Relaxed structures: RbGa3

Biaxial strain was applied to RbGa3 in the (100) plane. Positive strain is tensile. Indices refer to the conventional cell of the ordered crystal (F222). On the tetragonal axes of the simpler crystal in which Ga and Rb aren't told apart, (100) is of the type {110}. The atoms and the rest of the lattice relaxed, so that the only stress is the imposed one.

RbGa3 (I-4m2), relaxed in PBE (GPAW):
{"group": "I-4m2", "cell": {"a": 6.432, "c": 15.237}, "sites": [["Ga", "2b", 0, 0, 0.5], ["Ga", "8i", 0, 0.2069, 0.2232], ["Ga", "8i", 0, 0.3056, 0.391], ["Rb", "2a", 0, 0, 0], ["Rb", "4f", 0, 0.5, 0.6277]]}

RbGa3 (I-4m2), -2.4% biaxial strain in the (100) plane, relaxed in PBE (GPAW):
{"group": "F222", "cell": {"a": 8.877, "b": 9.281, "c": 14.876}, "sites": [["Ga", "4b", 0, 0, 0.5], ["Ga", "16k", 0.1018, 0.1048, 0.2224], ["Ga", "16k", 0.1539, 0.1523, 0.3922], ["Rb", "4a", 0, 0, 0], ["Rb", "8h", 0.25, 0.25, 0.6276]]}

RbGa3 (I-4m2), -1.2% biaxial strain in the (100) plane, relaxed in PBE (GPAW):
{"group": "F222", "cell": {"a": 8.987, "b": 9.186, "c": 15.059}, "sites": [["Ga", "4b", 0, 0, 0.5], ["Ga", "16k", 0.1027, 0.1042, 0.2227], ["Ga", "16k", 0.1533, 0.1525, 0.3916], ["Rb", "4a", 0, 0, 0], ["Rb", "8h", 0.25, 0.25, 0.6276]]}

RbGa3 (I-4m2), +1.2% biaxial strain in the (100) plane, relaxed in PBE (GPAW):
{"group": "F222", "cell": {"a": 9.006, "b": 9.205, "c": 15.425}, "sites": [["Ga", "4b", 0, 0, 0.5], ["Ga", "16k", 0.1027, 0.1042, 0.7763], ["Ga", "16k", 0.1534, 0.152, 0.6096], ["Rb", "4a", 0, 0, 0], ["Rb", "8h", 0.25, 0.25, 0.1276]]}

RbGa3 (I-4m2), +2.4% biaxial strain in the (100) plane, relaxed in PBE (GPAW):
{"group": "F222", "cell": {"a": 8.922, "b": 9.314, "c": 15.607}, "sites": [["Ga", "4b", 0, 0, 0.5], ["Ga", "16k", 0.1019, 0.1049, 0.7758], ["Ga", "16k", 0.1544, 0.151, 0.6101], ["Rb", "4a", 0, 0, 0], ["Rb", "8h", 0.25, 0.25, 0.1276]]}

RbGa3 (I-4m2), +2.4% biaxial strain in the (100) plane, other dimensions held, relaxed in PBE (GPAW):
{"group": "F222", "cell": {"a": 9.094, "b": 9.314, "c": 15.607}, "sites": [["Ga", "4b", 0, 0, 0.5], ["Ga", "16k", 0.1029, 0.1045, 0.7757], ["Ga", "16k", 0.1539, 0.1521, 0.6101], ["Rb", "4a", 0, 0, 0], ["Rb", "8h", 0.25, 0.25, 0.1276]]}
